Tetragonal BeAu2F4 from first principles

BeAu2F4 was modelled from BeAg2F4 (I-42m) by replacing Ag by Au.

VASP relaxed the cell in r2SCAN, with PBE PAW potentials (Be, F, Au), a 520 eV cutoff, Gaussian smearing of 0.02 eV. That geometry also served for the hybrid HSE06 (VASP). A copy was also relaxed with PBEsol (GPAW) and the machine-learned potential PET-MAD-S 1.6.

Computing times, on virtual CPUs of a shared AMD EPYC server
Method | k-points | One run
r2SCAN (VASP) | 6×6×6 | not given
PBEsol (GPAW) | 6×6×6 | 60 s on 2 CPUs
OFR2 (VASP) | 6×6×6 | not given
SCAN (VASP) | 6×6×6 | not given
HSEsol (VASP) | 4×4×4 | not given
HSE06 (VASP) | 4×4×4 | not given
PET-MAD-S 1.6 | n/a | under 1 s on 1 CPU
One run is the wall time to compute the 7-atom cell from scratch, at fixed geometry with those k-points, plus any analysis of its bands, orbitals and charges, which differs between methods.

A machine-learned potential finds that this structure, once disturbed, distorts and gains at least 83 meV per atom. Optical values are for the mean permittivity over polarisations, from direct transitions, broadened by 0.1 eV or more, and lack excitons, local fields and phonons. They have a k-mesh of their own (14×14×14), which can leave them a few per cent off. In tests on transparent crystals, the index at 589 nm was typically 11% too high in PBEsol and 6% too high in r2SCAN. In tests on known crystals, the index and extinction at 193 nm were typically 0.1 off, and at times 0.6.

data_BeAu2F4
_symmetry_space_group_name_H-M 'I-42m'
_symmetry_Int_Tables_number 121
_cell_length_a 6.06
_cell_length_b 6.06
_cell_length_c 5.489
_cell_angle_alpha 90
_cell_angle_beta 90
_cell_angle_gamma 90
loop_
_atom_site_label
_atom_site_fract_x
_atom_site_fract_y
_atom_site_fract_z
Be1 0 0 0
F1 0.3464 0.3464 0.3488
Au1 0 0.5 0

Property | r2SCAN | HSE06 | PBEsol | PET-MAD-S 1.6
Band gap (eV) | 0.00 | 0.87 | 0.00 | n/a
Formation energy (eV/atom) | −1.680 | n/a | −1.421 | −1.728
Volume per atom (Å³) | 14.40 | n/a | 14.41 | 14.20
Reflectance at 589 nm (%) | 12.0 | n/a | 13.3 | n/a
Refractive index at 589 nm | 2.03 | n/a | 2.08 | n/a
Extinction coefficient at 193 nm | 0.59 | n/a | 0.68 | n/a

It has no band gap in r2SCAN.

At 0 K, PET-MAD-S 1.6 finds it unstable, with imaginary vibration at the zone centre (down to 63i cm⁻¹).